Relaxed structures: RuWO5

Films of RuWO5 with (110) faces were cut to different thicknesses. Each has the bulk's composition, and bare surfaces. Indices refer to the conventional cell of the ordered crystal (Pmma). The in-plane lattice was held at the bulk's, and all atoms relaxed.

RuWO5 (Pmma), relaxed in r2SCAN+rVV10:
{"group": "Pmma", "cell": {"a": 3.845, "b": 3.721, "c": 12.583}, "sites": [["O", "2e", 0.25, 0, 0.0723], ["O", "2e", 0.25, 0, 0.4353], ["O", "2e", 0.25, 0, 0.7544], ["O", "2f", 0.25, 0.5, 0.5975], ["O", "2f", 0.25, 0.5, 0.9101], ["Ru", "2e", 0.25, 0, 0.5922], ["W", "2e", 0.25, 0, 0.8918]]}

The (110) surface of RuWO5 (Pmma), 4.0 Å film, relaxed in r2SCAN:
21
Lattice="12.6302 0 0 0 5.3591 0 0 0 15.6773" pbc="T T F"
O 2.721 3.315 5.607
O 12.402 2.666 6.065
O 6.272 2.815 6.082
Ru 4.632 3.459 6.454
W 1.349 3.259 6.754
O 7.362 0.56 7.091
O 12.446 0.39 7.267
O 1.993 1.903 7.839
O 4.787 1.903 7.839
Ru 6.673 1.903 7.839
O 9.909 1.903 7.839
W 11.614 1.903 7.839
O 2.024 4.583 7.839
O 4.539 4.583 7.839
O 12.446 3.417 8.411
O 7.362 3.247 8.586
W 1.349 0.548 8.923
Ru 4.632 0.348 9.223
O 6.272 0.992 9.595
O 12.402 1.141 9.612
O 2.721 0.492 10.07

The (110) surface of RuWO5 (Pmma), 4.0 Å film, relaxed in PBEsol:
21
Lattice="12.5247 0 0 0 5.3573 0 0 0 15.6773" pbc="T T F"
O 2.686 3.392 5.554
O 12.296 2.637 6.071
O 6.134 2.743 6.126
Ru 4.481 3.42 6.481
W 1.344 3.271 6.768
O 7.387 0.581 7.139
O 12.378 0.364 7.281
O 1.993 1.903 7.839
O 4.699 1.903 7.839
Ru 6.596 1.903 7.839
O 9.843 1.903 7.839
W 11.55 1.903 7.839
O 2.073 4.581 7.839
O 4.604 4.581 7.839
O 12.378 3.442 8.397
O 7.387 3.224 8.538
W 1.344 0.535 8.909
Ru 4.481 0.386 9.197
O 6.134 1.063 9.552
O 12.296 1.169 9.606
O 2.686 0.414 10.124

The (110) surface of RuWO5 (Pmma), 4.0 Å film, relaxed in r2SCAN+rVV10:
21
Lattice="12.5855 0 0 0 5.3501 0 0 0 15.6773" pbc="T T F"
O 2.709 3.313 5.599
O 12.352 2.662 6.07
O 6.241 2.792 6.079
Ru 4.605 3.451 6.453
W 1.345 3.258 6.757
O 7.333 0.551 7.104
O 12.411 0.384 7.264
O 1.991 1.9 7.839
O 4.754 1.9 7.839
Ru 6.64 1.9 7.839
O 9.872 1.9 7.839
W 11.577 1.9 7.839
O 2.04 4.575 7.839
O 4.557 4.575 7.839
O 12.411 3.416 8.413
O 7.333 3.249 8.573
W 1.345 0.542 8.92
Ru 4.605 0.35 9.224
O 6.241 1.008 9.599
O 12.352 1.139 9.607
O 2.709 0.488 10.078

The (110) surface of RuWO5 (Pmma), 6.7 Å film, relaxed in r2SCAN:
35
Lattice="12.6302 0 0 0 5.3591 0 0 0 18.3546" pbc="T T F"
O 2.836 3.252 6.133
O 12.302 2.906 6.466
O 6.8 3.412 6.509
O 7.732 0.843 6.575
O 11.188 0.548 6.667
Ru 4.968 3.517 6.68
W 1.317 3.477 7.025
O 1.217 5.279 7.292
O 4.885 5.099 7.42
Ru 7.335 1.977 7.748
W 11.187 1.839 7.799
O 5.46 2.077 7.92
O 9.499 2.221 7.891
O 1.482 2.251 8.308
W 1.451 0.521 9.177
O 3.171 0.521 9.177
Ru 5.077 0.521 9.177
O 7.033 0.521 9.177
O 11.894 0.521 9.177
O 7.513 3.201 9.177
O 11.757 3.201 9.177
O 1.482 4.151 10.046
O 5.46 4.324 10.435
O 9.499 4.18 10.464
Ru 7.335 4.424 10.606
W 11.187 4.562 10.556
O 4.885 1.302 10.934
O 1.217 1.123 11.062
W 1.317 2.924 11.33
O 11.188 0.494 11.687
Ru 4.968 2.885 11.674
O 7.732 0.199 11.779
O 6.8 2.989 11.846
O 12.302 3.495 11.888
O 2.836 3.15 12.221

The (110) surface of RuWO5 (Pmma), 6.7 Å film, relaxed in PBEsol:
35
Lattice="12.5247 0 0 0 5.3573 0 0 0 18.3546" pbc="T T F"
O 2.844 3.267 6.178
O 12.191 2.91 6.467
O 6.742 3.374 6.524
O 7.696 0.794 6.59
O 11.081 0.54 6.668
Ru 4.911 3.486 6.709
W 1.306 3.503 7.054
O 1.195 5.312 7.28
O 4.835 5.065 7.457
Ru 7.317 1.97 7.745
W 11.099 1.848 7.788
O 5.426 2.041 7.902
O 9.403 2.254 7.865
O 1.454 2.252 8.322
W 1.415 0.521 9.177
O 3.149 0.521 9.177
Ru 5.04 0.521 9.177
O 6.989 0.521 9.177
O 11.784 0.521 9.177
O 7.427 3.2 9.177
O 11.641 3.2 9.177
O 1.454 4.147 10.033
O 9.403 4.145 10.49
O 5.426 4.358 10.453
Ru 7.317 4.43 10.61
W 11.099 4.551 10.567
O 4.835 1.334 10.898
O 1.195 1.087 11.075
W 1.306 2.896 11.301
Ru 4.911 2.913 11.645
O 11.081 0.502 11.686
O 7.696 0.248 11.764
O 6.742 3.025 11.831
O 12.191 3.489 11.887
O 2.844 3.132 12.176

The (110) surface of RuWO5 (Pmma), 6.7 Å film, relaxed in r2SCAN+rVV10:
35
Lattice="12.5855 0 0 0 5.3501 0 0 0 18.3546" pbc="T T F"
O 2.83 3.259 6.151
O 12.256 2.897 6.471
O 6.784 3.41 6.52
O 7.708 0.831 6.584
O 11.133 0.537 6.675
Ru 4.949 3.514 6.691
W 1.31 3.484 7.039
O 1.202 5.288 7.29
O 4.869 5.103 7.417
Ru 7.317 1.975 7.748
W 11.147 1.835 7.799
O 5.439 2.081 7.931
O 9.462 2.232 7.892
O 1.482 2.251 8.316
W 1.444 0.52 9.177
O 3.164 0.52 9.177
Ru 5.065 0.52 9.177
O 7.019 0.52 9.177
O 11.849 0.52 9.177
O 7.487 3.195 9.177
O 11.722 3.195 9.177
O 1.482 4.139 10.038
O 5.439 4.309 10.424
O 9.462 4.159 10.463
Ru 7.317 4.416 10.606
W 11.147 4.556 10.555
O 4.869 1.288 10.938
O 1.202 1.102 11.065
W 1.31 2.907 11.315
O 11.133 0.503 11.679
Ru 4.949 2.876 11.664
O 7.708 0.21 11.771
O 6.784 2.981 11.835
O 12.256 3.494 11.883
O 2.83 3.132 12.204
